Relaxed structures: Nb4Mn

Biaxial strain was applied to Nb4Mn in the (001) plane. Positive strain is tensile. The atoms and the rest of the lattice relaxed, so that the only stress is the imposed one.

Nb4Mn (I4/m), relaxed in HISS:
{"group": "I4/m", "cell": {"a": 7.28, "c": 3.131}, "sites": [["Mn", "2a", 0, 0, 0], ["Nb", "8h", 0.0893, 0.7156, 0.5]]}

Nb4Mn (I4/m), +1% biaxial strain in the (001) plane, relaxed in r2SCAN:
{"group": "I4/m", "cell": {"a": 7.289, "c": 3.146}, "sites": [["Mn", "2a", 0, 0, 0], ["Nb", "8h", 0.0937, 0.7119, 0.5]]}

Nb4Mn (I4/m), +1% biaxial strain in the (001) plane, relaxed in PBEsol:
{"group": "I4/m", "cell": {"a": 7.208, "c": 3.131}, "sites": [["Mn", "2a", 0, 0, 0], ["Nb", "8h", 0.0951, 0.7105, 0.5]]}

Nb4Mn (I4/m), +1% biaxial strain in the (001) plane, relaxed in r2SCAN+rVV10:
{"group": "I4/m", "cell": {"a": 7.268, "c": 3.138}, "sites": [["Mn", "2a", 0, 0, 0], ["Nb", "8h", 0.0938, 0.7119, 0.5]]}

Nb4Mn (I4/m), +1% biaxial strain in the (001) plane, relaxed in HSE06:
{"group": "I4/m", "cell": {"a": 7.31, "c": 3.113}, "sites": [["Mn", "2a", 0, 0, 0], ["Nb", "8h", 0.0907, 0.7143, 0.5]]}

Nb4Mn (I4/m), +2% biaxial strain in the (001) plane, relaxed in r2SCAN:
{"group": "I4/m", "cell": {"a": 7.361, "c": 3.115}, "sites": [["Mn", "2a", 0, 0, 0], ["Nb", "8h", 0.0931, 0.7125, 0.5]]}

Nb4Mn (I4/m), +2% biaxial strain in the (001) plane, relaxed in PBEsol:
{"group": "I4/m", "cell": {"a": 7.28, "c": 3.101}, "sites": [["Mn", "2a", 0, 0, 0], ["Nb", "8h", 0.0944, 0.7111, 0.5]]}

Nb4Mn (I4/m), +2% biaxial strain in the (001) plane, relaxed in r2SCAN+rVV10:
{"group": "I4/m", "cell": {"a": 7.34, "c": 3.107}, "sites": [["Mn", "2a", 0, 0, 0], ["Nb", "8h", 0.0931, 0.7125, 0.5]]}

Nb4Mn (I4/m), +2% biaxial strain in the (001) plane, relaxed in HSE06:
{"group": "I4/m", "cell": {"a": 7.383, "c": 3.086}, "sites": [["Mn", "2a", 0, 0, 0], ["Nb", "8h", 0.0902, 0.7148, 0.5]]}

Nb4Mn (I4/m), +3% biaxial strain in the (001) plane, relaxed in r2SCAN:
{"group": "I4/m", "cell": {"a": 7.433, "c": 3.086}, "sites": [["Mn", "2a", 0, 0, 0], ["Nb", "8h", 0.0925, 0.7132, 0.5]]}

Nb4Mn (I4/m), +3% biaxial strain in the (001) plane, relaxed in PBEsol:
{"group": "I4/m", "cell": {"a": 7.351, "c": 3.071}, "sites": [["Mn", "2a", 0, 0, 0], ["Nb", "8h", 0.0937, 0.7117, 0.5]]}

Nb4Mn (I4/m), +3% biaxial strain in the (001) plane, relaxed in r2SCAN+rVV10:
{"group": "I4/m", "cell": {"a": 7.412, "c": 3.078}, "sites": [["Mn", "2a", 0, 0, 0], ["Nb", "8h", 0.0925, 0.7131, 0.5]]}

Nb4Mn (I4/m), +3% biaxial strain in the (001) plane, relaxed in HSE06:
{"group": "I4/m", "cell": {"a": 7.455, "c": 3.059}, "sites": [["Mn", "2a", 0, 0, 0], ["Nb", "8h", 0.0896, 0.7153, 0.5]]}

Nb4Mn (I4/m), +3% biaxial strain in the (001) plane, relaxed in HISS:
{"group": "I4/m", "cell": {"a": 7.498, "c": 3.047}, "sites": [["Mn", "2a", 0, 0, 0], ["Nb", "8h", 0.0874, 0.7164, 0.5]]}

Nb4Mn (I4/m), +3% biaxial strain in the (001) plane, other dimensions held, relaxed in r2SCAN:
{"group": "I4/m", "cell": {"a": 7.433, "c": 3.176}, "sites": [["Mn", "2a", 0, 0, 0], ["Nb", "8h", 0.0929, 0.7127, 0.5]]}

Nb4Mn (I4/m), +3% biaxial strain in the (001) plane, other dimensions held, relaxed in PBEsol:
{"group": "I4/m", "cell": {"a": 7.351, "c": 3.16}, "sites": [["Mn", "2a", 0, 0, 0], ["Nb", "8h", 0.0943, 0.7112, 0.5]]}

Nb4Mn (I4/m), +3% biaxial strain in the (001) plane, other dimensions held, relaxed in r2SCAN+rVV10:
{"group": "I4/m", "cell": {"a": 7.412, "c": 3.168}, "sites": [["Mn", "2a", 0, 0, 0], ["Nb", "8h", 0.093, 0.7127, 0.5]]}

Nb4Mn (I4/m), +3% biaxial strain in the (001) plane, other dimensions held, relaxed in HSE06:
{"group": "I4/m", "cell": {"a": 7.455, "c": 3.144}, "sites": [["Mn", "2a", 0, 0, 0], ["Nb", "8h", 0.0899, 0.7151, 0.5]]}
